Relaxed structures: La4SnSe3

Films of La4SnSe3 with (100) faces were cut to different thicknesses. Each has the bulk's composition, and bare surfaces. Indices refer to the conventional cell of the ordered crystal (I4/mmm). The in-plane lattice was held at the bulk's, and all atoms relaxed.

The (100) surface of La4SnSe3 (I4/mmm), 6.1 Å film, relaxed in r2SCAN:
16
Lattice="6.2454 0 0 0 12.4953 0 0 0 16.0741" pbc="T T F"
Sn 3.123 6.248 6.203
Se 3.123 0 6.431
Se 0 3.079 6.413
Se 0 9.417 6.413
La 0 6.248 6.572
La 0 0 6.7
La 3.123 3.093 6.656
La 3.123 9.403 6.656
La 0 3.155 9.418
La 3.123 6.248 9.374
La 0 9.34 9.418
La 3.123 0 9.503
Se 0 6.248 9.643
Se 3.123 3.169 9.661
Se 3.123 9.326 9.661
Sn 0 0 9.871

The (100) surface of La4SnSe3 (I4/mmm), 6.1 Å film, relaxed in PBEsol:
16
Lattice="6.1462 0 0 0 12.3027 0 0 0 16.0741" pbc="T T F"
Sn 3.073 6.151 6.251
Se 3.073 0 6.444
Se 0 3.044 6.411
Se 0 9.259 6.411
La 0 6.151 6.595
La 0 0 6.68
La 3.073 3.017 6.69
La 3.073 9.285 6.69
La 0 3.134 9.384
La 3.073 6.151 9.395
La 0 9.169 9.384
La 3.073 0 9.479
Se 0 6.151 9.63
Se 3.073 3.108 9.663
Se 3.073 9.195 9.663
Sn 0 0 9.823

The (100) surface of La4SnSe3 (I4/mmm), 9.2 Å film, relaxed in r2SCAN:
24
Lattice="6.2454 0 0 0 12.4953 0 0 0 19.1482" pbc="T T F"
Sn 3.123 6.248 6.276
Se 3.123 0 6.356
Se 0 3.084 6.425
Se 0 9.412 6.425
La 0 0 6.532
La 3.123 3.086 6.646
La 0 6.248 6.57
La 3.123 9.409 6.646
Sn 0 0 9.574
La 3.123 0 9.574
Se 3.123 3.133 9.574
La 0 3.171 9.574
Se 0 6.248 9.574
La 3.123 6.248 9.574
La 0 9.324 9.574
Se 3.123 9.362 9.574
La 3.123 3.086 12.503
La 3.123 9.409 12.503
La 0 0 12.617
La 0 6.248 12.578
Se 0 3.084 12.723
Se 0 9.412 12.723
Se 3.123 0 12.793
Sn 3.123 6.248 12.872

The (100) surface of La4SnSe3 (I4/mmm), 9.2 Å film, relaxed in PBEsol:
24
Lattice="6.1462 0 0 0 12.3027 0 0 0 19.1482" pbc="T T F"
Sn 3.073 6.151 6.329
Se 3.073 0 6.402
Se 0 3.047 6.463
Se 0 9.256 6.463
La 0 0 6.555
La 0 6.151 6.621
La 3.073 3.011 6.692
La 3.073 9.292 6.692
Sn 0 0 9.574
La 3.073 0 9.574
La 0 3.137 9.574
Se 3.073 3.082 9.574
Se 0 6.151 9.574
La 3.073 6.151 9.574
La 0 9.165 9.574
Se 3.073 9.221 9.574
La 3.073 3.011 12.456
La 0 6.151 12.527
La 3.073 9.292 12.456
La 0 0 12.593
Se 3.073 0 12.746
Se 0 3.047 12.685
Se 0 9.256 12.685
Sn 3.073 6.151 12.82

The (100) surface of La4SnSe3 (I4/mmm), 12.3 Å film, relaxed in r2SCAN:
32
Lattice="6.2454 0 0 0 12.4953 0 0 0 22.2223" pbc="T T F"
Sn 3.123 6.248 6.183
Se 3.123 0 6.363
Se 0 3.087 6.441
Se 0 9.408 6.441
La 0 0 6.541
La 0 6.248 6.533
La 3.123 3.087 6.638
La 3.123 9.409 6.638
Se 0 6.248 9.52
La 3.123 6.248 9.479
Sn 0 0 9.581
La 3.123 0 9.592
Se 3.123 3.131 9.576
La 0 3.174 9.588
La 0 9.321 9.588
Se 3.123 9.364 9.576
Se 0 3.116 12.646
La 3.123 3.073 12.634
La 0 6.248 12.631
Sn 3.123 6.248 12.642
Se 0 9.379 12.646
La 3.123 9.422 12.634
La 0 0 12.743
Se 3.123 0 12.702
La 0 3.161 15.585
La 0 9.334 15.585
La 3.123 0 15.69
La 3.123 6.248 15.681
Se 3.123 3.161 15.781
Se 3.123 9.335 15.781
Se 0 6.248 15.86
Sn 0 0 16.039

The (100) surface of La4SnSe3 (I4/mmm), 12.3 Å film, relaxed in PBEsol:
32
Lattice="6.1462 0 0 0 12.3027 0 0 0 22.2223" pbc="T T F"
Sn 3.073 6.151 6.256
Se 3.073 0 6.433
Se 0 3.049 6.498
Se 0 9.253 6.498
La 0 0 6.581
La 0 6.151 6.61
La 3.073 3.012 6.715
La 3.073 9.291 6.715
La 3.073 6.151 9.503
Sn 0 0 9.598
La 3.073 0 9.615
La 0 3.145 9.606
Se 3.073 3.082 9.612
Se 0 6.151 9.553
La 0 9.157 9.606
Se 3.073 9.22 9.612
La 3.073 3.006 12.616
Se 0 3.069 12.61
La 0 6.151 12.607
Sn 3.073 6.151 12.625
Se 0 9.234 12.61
La 3.073 9.297 12.616
La 0 0 12.72
Se 3.073 0 12.67
La 0 3.139 15.507
La 0 9.163 15.507
La 3.073 0 15.613
La 3.073 6.151 15.641
Se 3.073 3.102 15.724
Se 3.073 9.201 15.724
Se 0 6.151 15.789
Sn 0 0 15.966

The (100) surface of La4SnSe3 (I4/mmm), 15.4 Å film, relaxed in r2SCAN:
40
Lattice="6.2454 0 0 0 12.4953 0 0 0 25.2964" pbc="T T F"
Sn 3.123 6.248 6.179
Se 3.123 0 6.32
Se 0 3.088 6.413
Se 0 9.407 6.413
La 0 0 6.464
La 0 6.248 6.536
La 3.123 3.092 6.609
La 3.123 9.404 6.609
Sn 0 0 9.498
La 3.123 0 9.543
Se 0 6.248 9.538
La 3.123 6.248 9.476
Se 3.123 3.126 9.57
La 0 3.176 9.556
La 0 9.319 9.556
Se 3.123 9.369 9.57
La 0 0 12.648
Se 3.123 0 12.648
Se 0 3.119 12.648
La 3.123 3.077 12.648
La 0 6.248 12.648
Sn 3.123 6.248 12.648
Se 0 9.376 12.648
La 3.123 9.419 12.648
Se 3.123 3.126 15.726
La 0 3.176 15.741
La 0 9.319 15.741
Se 3.123 9.369 15.726
Sn 0 0 15.799
La 3.123 0 15.754
Se 0 6.248 15.759
La 3.123 6.248 15.82
La 3.123 3.092 18.687
La 3.123 9.404 18.687
La 0 0 18.833
La 0 6.248 18.76
Se 0 3.088 18.883
Se 0 9.407 18.883
Se 3.123 0 18.976
Sn 3.123 6.248 19.118

The (100) surface of La4SnSe3 (I4/mmm), 15.4 Å film, relaxed in PBEsol:
40
Lattice="6.1462 0 0 0 12.3027 0 0 0 25.2964" pbc="T T F"
Sn 3.073 6.151 6.277
Se 3.073 0 6.416
La 0 0 6.525
Se 0 3.051 6.501
Se 0 9.252 6.501
La 0 6.151 6.639
La 3.073 3.015 6.713
La 3.073 9.288 6.713
Sn 0 0 9.531
La 3.073 6.151 9.523
La 3.073 0 9.598
La 0 3.148 9.611
Se 3.073 3.077 9.628
Se 0 6.151 9.59
La 0 9.155 9.611
Se 3.073 9.225 9.628
La 0 0 12.648
Se 3.073 0 12.648
La 3.073 3.004 12.648
Se 0 3.071 12.648
La 0 6.151 12.648
Sn 3.073 6.151 12.648
Se 0 9.232 12.648
La 3.073 9.299 12.648
La 3.073 0 15.699
La 0 3.148 15.686
Se 3.073 3.077 15.668
Se 0 6.151 15.706
La 0 9.155 15.686
Se 3.073 9.225 15.668
Sn 0 0 15.766
La 3.073 6.151 15.773
La 3.073 3.015 18.584
La 3.073 9.288 18.584
La 0 6.151 18.658
La 0 0 18.772
Se 0 3.051 18.795
Se 0 9.252 18.795
Se 3.073 0 18.881
Sn 3.073 6.151 19.019
